Relaxed structures: MgMoN2

The amount of Mn in MgMoN2 was varied, by putting it in place of one Mg atom in cells of 72, 32 and 16 atoms. In each cell the atoms and the lattice relaxed.

MgMoN2 (P63/mmc), relaxed in AM05+U (VASP):
{"group": "P6_3/mmc", "cell": {"a": 2.893, "c": 10.496}, "sites": [["Mg", "2a", 0, 0, 0], ["Mo", "2c", "1/3", "2/3", 0.25], ["N", "4f", "1/3", "2/3", 0.6283]]}

MgMoN2 (P63/mmc), relaxed in B3LYP (our DFT code):
{"group": "P6_3/mmc", "cell": {"a": 2.922, "c": 10.574}, "sites": [["Mg", "2a", 0, 0, 0], ["Mo", "2c", "1/3", "2/3", 0.25], ["N", "4f", "1/3", "2/3", 0.628]]}

MgMoN2 (P63/mmc), relaxed in LDA (SIESTA):
{"group": "P6_3/mmc", "cell": {"a": 2.889, "c": 10.496}, "sites": [["Mg", "2a", 0, 0, 0], ["Mo", "2c", "1/3", "2/3", 0.25], ["N", "4f", "1/3", "2/3", 0.628]]}

Mn substituting for Mg in MgMoN2 (P63/mmc), 5.56% Mn, spin-polarized, relaxed in HSE06 (our DFT code):
{"group": "P-3m1", "cell": {"a": 8.679, "c": 10.511}, "sites": [["Mg", "1b", 0, 0, 0.5], ["Mg", "2d", "1/3", "2/3", 0.4997], ["Mg", "2d", "1/3", "2/3", 0.9997], ["Mg", "6g", 0, 0.3336, 0], ["Mg", "6h", 0, 0.3333, 0.5], ["Mn", "1a", 0, 0, 0], ["Mo", "6i", 0.1112, 0.5556, 0.2501], ["Mo", "6i", 0.1112, 0.2225, 0.2504], ["Mo", "6i", 0.2225, 0.4449, 0.7491], ["N", "6i", 0.1109, 0.5554, 0.628], ["N", "6i", 0.1111, 0.2223, 0.6281], ["N", "6i", 0.1113, 0.5557, 0.8711], ["N", "6i", 0.1124, 0.2249, 0.87], ["N", "6i", 0.2222, 0.4443, 0.1285], ["N", "6i", 0.2223, 0.4445, 0.3715]]}

Mn substituting for Mg in MgMoN2 (P63/mmc), 5.56% Mn, spin-polarized, relaxed in PBEsol (our DFT code):
{"group": "P-3m1", "cell": {"a": 8.697, "c": 10.513}, "sites": [["Mg", "1b", 0, 0, 0.5], ["Mg", "2d", "1/3", "2/3", 0.4998], ["Mg", "2d", "1/3", "2/3", 0.9998], ["Mg", "6g", 0, 0.3332, 0], ["Mg", "6h", 0, 0.3333, 0.5], ["Mn", "1a", 0, 0, 0], ["Mo", "6i", 0.1111, 0.5555, 0.2499], ["Mo", "6i", 0.1111, 0.2223, 0.2499], ["Mo", "6i", 0.2224, 0.4448, 0.7494], ["N", "6i", 0.1109, 0.5554, 0.6278], ["N", "6i", 0.111, 0.2221, 0.6281], ["N", "6i", 0.1112, 0.5556, 0.8717], ["N", "6i", 0.1115, 0.223, 0.8717], ["N", "6i", 0.2222, 0.4443, 0.3717], ["N", "6i", 0.2222, 0.4444, 0.128]]}

Mn substituting for Mg in MgMoN2 (P63/mmc), 5.56% Mn, spin-polarized, relaxed in r2SCAN (our DFT code):
{"group": "P-3m1", "cell": {"a": 8.733, "c": 10.538}, "sites": [["Mg", "1b", 0, 0, 0.5], ["Mg", "2d", "1/3", "2/3", 0.4998], ["Mg", "2d", "1/3", "2/3", 0.9997], ["Mg", "6g", 0, 0.3335, 0], ["Mg", "6h", 0, 0.3333, 0.5], ["Mn", "1a", 0, 0, 0], ["Mo", "6i", 0.1111, 0.5556, 0.25], ["Mo", "6i", 0.1112, 0.2224, 0.2502], ["Mo", "6i", 0.2225, 0.4449, 0.7492], ["N", "6i", 0.1109, 0.5554, 0.6271], ["N", "6i", 0.1111, 0.2222, 0.6273], ["N", "6i", 0.1112, 0.5556, 0.8722], ["N", "6i", 0.112, 0.224, 0.8716], ["N", "6i", 0.2222, 0.4443, 0.1275], ["N", "6i", 0.2222, 0.4444, 0.3724]]}

Mn substituting for Mg in MgMoN2 (P63/mmc), 5.56% Mn, spin-polarized, relaxed in r2SCAN+rVV10 (our DFT code):
{"group": "P-3m1", "cell": {"a": 8.717, "c": 10.517}, "sites": [["Mg", "1b", 0, 0, 0.5], ["Mg", "2d", "1/3", "2/3", 0.4998], ["Mg", "2d", "1/3", "2/3", 0.9997], ["Mg", "6g", 0, 0.3335, 0], ["Mg", "6h", 0, 0.3333, 0.5], ["Mn", "1a", 0, 0, 0], ["Mo", "6i", 0.1111, 0.5556, 0.25], ["Mo", "6i", 0.1112, 0.2224, 0.2502], ["Mo", "6i", 0.2225, 0.4449, 0.7492], ["N", "6i", 0.1109, 0.5554, 0.6269], ["N", "6i", 0.1111, 0.2222, 0.6271], ["N", "6i", 0.1112, 0.5556, 0.8724], ["N", "6i", 0.112, 0.2241, 0.8718], ["N", "6i", 0.2222, 0.4443, 0.1273], ["N", "6i", 0.2222, 0.4444, 0.3726]]}

Mn substituting for Mg in MgMoN2 (P63/mmc), 5.56% Mn, spin-polarized, relaxed in B3LYP (our DFT code):
{"group": "P-3m1", "cell": {"a": 8.772, "c": 10.593}, "sites": [["Mg", "1b", 0, 0, 0.5], ["Mg", "2d", "1/3", "2/3", 0.4997], ["Mg", "2d", "1/3", "2/3", 0.9997], ["Mg", "6g", 0, 0.3336, 0], ["Mg", "6h", 0, 0.3334, 0.5], ["Mn", "1a", 0, 0, 0], ["Mo", "6i", 0.1112, 0.5556, 0.2501], ["Mo", "6i", 0.1113, 0.2225, 0.2505], ["Mo", "6i", 0.2225, 0.445, 0.7491], ["N", "6i", 0.1109, 0.5554, 0.6275], ["N", "6i", 0.1112, 0.2223, 0.6276], ["N", "6i", 0.1113, 0.5556, 0.8716], ["N", "6i", 0.1125, 0.225, 0.8704], ["N", "6i", 0.2221, 0.4443, 0.128], ["N", "6i", 0.2223, 0.4446, 0.372]]}

Mn substituting for Mg in MgMoN2 (P63/mmc), 12.5% Mn, spin-polarized, relaxed in HSE06 (our DFT code):
{"group": "P-3m1", "cell": {"a": 5.79, "c": 10.533}, "sites": [["Mg", "1b", 0, 0, 0.5], ["Mg", "3e", 0, 0.5, 0], ["Mg", "3f", 0, 0.5, 0.5], ["Mn", "1a", 0, 0, 0], ["Mo", "2d", "1/3", "2/3", 0.7478], ["Mo", "6i", 0.1668, 0.3337, 0.2507], ["N", "2d", "1/3", "2/3", 0.1288], ["N", "2d", "1/3", "2/3", 0.3716], ["N", "6i", 0.1664, 0.3328, 0.6278], ["N", "6i", 0.1686, 0.3373, 0.8695]]}

Mn substituting for Mg in MgMoN2 (P63/mmc), 12.5% Mn, spin-polarized, relaxed in PBEsol (our DFT code):
{"group": "P-3m1", "cell": {"a": 5.801, "c": 10.52}, "sites": [["Mg", "1b", 0, 0, 0.5], ["Mg", "3e", 0, 0.5, 0], ["Mg", "3f", 0, 0.5, 0.5], ["Mn", "1a", 0, 0, 0], ["Mo", "2d", "1/3", "2/3", 0.7484], ["Mo", "6i", 0.1667, 0.3334, 0.2499], ["N", "2d", "1/3", "2/3", 0.1279], ["N", "2d", "1/3", "2/3", 0.3716], ["N", "6i", 0.1663, 0.3327, 0.6279], ["N", "6i", 0.1673, 0.3346, 0.8715]]}

Mn substituting for Mg in MgMoN2 (P63/mmc), 12.5% Mn, spin-polarized, relaxed in r2SCAN (our DFT code):
{"group": "P-3m1", "cell": {"a": 5.826, "c": 10.554}, "sites": [["Mg", "1b", 0, 0, 0.5], ["Mg", "3e", 0, 0.5, 0], ["Mg", "3f", 0, 0.5, 0.5], ["Mn", "1a", 0, 0, 0], ["Mo", "2d", "1/3", "2/3", 0.7481], ["Mo", "6i", 0.1668, 0.3336, 0.2504], ["N", "2d", "1/3", "2/3", 0.1276], ["N", "2d", "1/3", "2/3", 0.3725], ["N", "6i", 0.1664, 0.3328, 0.627], ["N", "6i", 0.168, 0.3361, 0.8712]]}

Mn substituting for Mg in MgMoN2 (P63/mmc), 12.5% Mn, spin-polarized, relaxed in r2SCAN+rVV10 (our DFT code):
{"group": "P-3m1", "cell": {"a": 5.815, "c": 10.532}, "sites": [["Mg", "1b", 0, 0, 0.5], ["Mg", "3e", 0, 0.5, 0], ["Mg", "3f", 0, 0.5, 0.5], ["Mn", "1a", 0, 0, 0], ["Mo", "2d", "1/3", "2/3", 0.7481], ["Mo", "6i", 0.1668, 0.3336, 0.2504], ["N", "2d", "1/3", "2/3", 0.1274], ["N", "2d", "1/3", "2/3", 0.3727], ["N", "6i", 0.1664, 0.3328, 0.6268], ["N", "6i", 0.168, 0.3361, 0.8715]]}

Mn substituting for Mg in MgMoN2 (P63/mmc), 12.5% Mn, spin-polarized, relaxed in B3LYP (our DFT code):
{"group": "P-3m1", "cell": {"a": 5.853, "c": 10.616}, "sites": [["Mg", "1b", 0, 0, 0.5], ["Mg", "3e", 0, 0.5, 0], ["Mg", "3f", 0, 0.5, 0.5], ["Mn", "1a", 0, 0, 0], ["Mo", "2d", "1/3", "2/3", 0.7477], ["Mo", "6i", 0.1669, 0.3338, 0.2507], ["N", "2d", "1/3", "2/3", 0.1283], ["N", "2d", "1/3", "2/3", 0.3721], ["N", "6i", 0.1664, 0.3329, 0.6273], ["N", "6i", 0.1687, 0.3374, 0.8699]]}

Mn substituting for Mg in MgMoN2 (P63/mmc), 25% Mn, spin-polarized, relaxed in HSE06 (our DFT code):
16
Lattice="2.8984 0 0 -1.4492 2.5101 0 0 0 21.1822" pbc="T T T"
Mn 0 0 0
N 1.449 0.837 1.459
Mo 0 1.673 2.727
N 1.449 0.837 4.001
Mg 0 0 5.348
N 0 1.673 6.695
Mo 1.449 0.837 7.97
N 0 1.673 9.244
Mg 0 0 10.591
N 1.449 0.837 11.938
Mo 0 1.673 13.213
N 1.449 0.837 14.487
Mg 0 0 15.834
N 0 1.673 17.181
Mo 1.449 0.837 18.455
N 0 1.673 19.723

Mn substituting for Mg in MgMoN2 (P63/mmc), 25% Mn, spin-polarized, relaxed in PBEsol (our DFT code):
16
Lattice="2.9031 0 0 -1.4515 2.5141 0 0 0 21.1006" pbc="T T T"
Mn 0 0 0
N 1.452 0.838 1.388
Mo 0 1.676 2.674
N 1.452 0.838 3.953
Mg 0 0 5.299
N 0 1.676 6.645
Mo 1.452 0.838 7.925
N 0 1.676 9.204
Mg 0 0 10.55
N 1.452 0.838 11.896
Mo 0 1.676 13.176
N 1.452 0.838 14.456
Mg 0 0 15.802
N 0 1.676 17.148
Mo 1.452 0.838 18.426
N 0 1.676 19.712

Mn substituting for Mg in MgMoN2 (P63/mmc), 25% Mn, spin-polarized, relaxed in r2SCAN (our DFT code):
16
Lattice="2.9159 0 0 -1.458 2.5253 0 0 0 21.2124" pbc="T T T"
Mn 0 0 0
N 1.458 0.842 1.43
Mo 0 1.684 2.718
N 1.458 0.842 4.006
Mg 0 0 5.347
N 0 1.684 6.688
Mo 1.458 0.842 7.976
N 0 1.684 9.265
Mg 0 0 10.606
N 1.458 0.842 11.947
Mo 0 1.684 13.236
N 1.458 0.842 14.524
Mg 0 0 15.866
N 0 1.684 17.207
Mo 1.458 0.842 18.495
N 0 1.684 19.782

Mn substituting for Mg in MgMoN2 (P63/mmc), 25% Mn, spin-polarized, relaxed in AM05+U (VASP):
16
Lattice="2.8998 0 0 -1.4499 2.5113 0 0 0 21.1863" pbc="T T T"
Mn 0 0 0
N 1.45 0.837 1.459
Mo 0 1.674 2.728
N 1.45 0.837 4.004
Mg 0 0 5.349
N 0 1.674 6.695
Mo 1.45 0.837 7.971
N 0 1.674 9.248
Mg 0 0 10.593
N 1.45 0.837 11.939
Mo 0 1.674 13.215
N 1.45 0.837 14.491
Mg 0 0 15.837
N 0 1.674 17.182
Mo 1.45 0.837 18.458
N 0 1.674 19.727

Mn substituting for Mg in MgMoN2 (P63/mmc), 25% Mn, spin-polarized, relaxed in r2SCAN+rVV10 (our DFT code):
16
Lattice="2.9106 0 0 -1.4553 2.5206 0 0 0 21.1663" pbc="T T T"
Mn 0 0 0
N 1.455 0.84 1.423
Mo 0 1.68 2.711
N 1.455 0.84 3.998
Mg 0 0 5.334
N 0 1.68 6.67
Mo 1.455 0.84 7.959
N 0 1.68 9.247
Mg 0 0 10.583
N 1.455 0.84 11.92
Mo 0 1.68 13.208
N 1.455 0.84 14.496
Mg 0 0 15.832
N 0 1.68 17.169
Mo 1.455 0.84 18.456
N 0 1.68 19.743

Mn substituting for Mg in MgMoN2 (P63/mmc), 25% Mn, spin-polarized, relaxed in B3LYP (our DFT code):
16
Lattice="2.9306 0 0 -1.4653 2.538 0 0 0 21.3487" pbc="T T T"
Mn 0 0 0
N 1.465 0.846 1.471
Mo 0 1.692 2.752
N 1.465 0.846 4.041
Mg 0 0 5.393
N 0 1.692 6.745
Mo 1.465 0.846 8.034
N 0 1.692 9.322
Mg 0 0 10.674
N 1.465 0.846 12.026
Mo 0 1.692 13.315
N 1.465 0.846 14.604
Mg 0 0 15.956
N 0 1.692 17.308
Mo 1.465 0.846 18.597
N 0 1.692 19.878
